Relaxed structures: Mg2TiGeO6

In Mg2TiGeO6, every Mg atom was replaced by Be, Ca, Zn or Cd. Each began in the structure of Mg2TiGeO6, and the atoms and the lattice relaxed within its symmetry.

Cd2TiGeO6 (R3), held on the lattice of Mg2TiGeO6, relaxed in PBE (VASP):
{"group": "R3", "cell": {"a": 5.063, "c": 13.921}, "sites": [["Cd", "3a", 0, 0, 0.3697], ["Cd", "3a", 0, 0, 0.6257], ["Ge", "3a", 0, 0, 0.8456], ["O", "9b", 0.0225, 0.4014, 0.4242], ["O", "9b", 0.0672, 0.7278, 0.9116], ["Ti", "3a", 0, 0, 0.1517]]}
